Relaxed structures: NaLiTaNbO6

A uniaxial stress strained NaLiTaNbO6 along [0001]. Positive strain is tensile. Indices refer to the conventional cell of the ordered crystal (R3). The atoms and the rest of the lattice relaxed, so that the only stress is the imposed one.

NaLiTaNbO6 (R3), +1.2% uniaxial strain along [0001], relaxed in PBE (VASP):
{"group": "R3", "cell": {"a": 5.322, "c": 15.471}, "sites": [["Li", "3a", 0, 0, 0.3764], ["Na", "3a", 0, 0, 0.6407], ["Nb", "3a", 0, 0, 0.8487], ["O", "9b", 0.0088, 0.6387, 0.4257], ["O", "9b", 0.0642, 0.3454, 0.9032], ["Ta", "3a", 0, 0, 0.1476]]}

NaLiTaNbO6 (R3), +2.4% uniaxial strain along [0001], relaxed in PBE (VASP):
{"group": "R3", "cell": {"a": 5.32, "c": 15.655}, "sites": [["Li", "3a", 0, 0, 0.3821], ["Na", "3a", 0, 0, 0.641], ["Nb", "3a", 0, 0, 0.8478], ["O", "9b", 0.0084, 0.6385, 0.4258], ["O", "9b", 0.0615, 0.3448, 0.9014], ["Ta", "3a", 0, 0, 0.1476]]}

NaLiTaNbO6 (R3), +3.6% uniaxial strain along [0001], relaxed in PBE (VASP):
{"group": "R3", "cell": {"a": 5.319, "c": 15.838}, "sites": [["Li", "3a", 0, 0, 0.3871], ["Na", "3a", 0, 0, 0.6413], ["Nb", "3a", 0, 0, 0.847], ["O", "9b", 0.0081, 0.6383, 0.4259], ["O", "9b", 0.0592, 0.3443, 0.8997], ["Ta", "3a", 0, 0, 0.1476]]}

NaLiTaNbO6 (R3), +3.6% uniaxial strain along [0001], other dimensions held, relaxed in PBE (VASP):
{"group": "R3", "cell": {"a": 5.324, "c": 15.838}, "sites": [["Li", "3a", 0, 0, 0.6126], ["Na", "3a", 0, 0, 0.3587], ["Nb", "3a", 0, 0, 0.153], ["O", "9b", 0.0108, 0.3926, 0.4337], ["O", "9b", 0.0367, 0.6953, 0.9074], ["Ta", "3a", 0, 0, 0.8524]]}
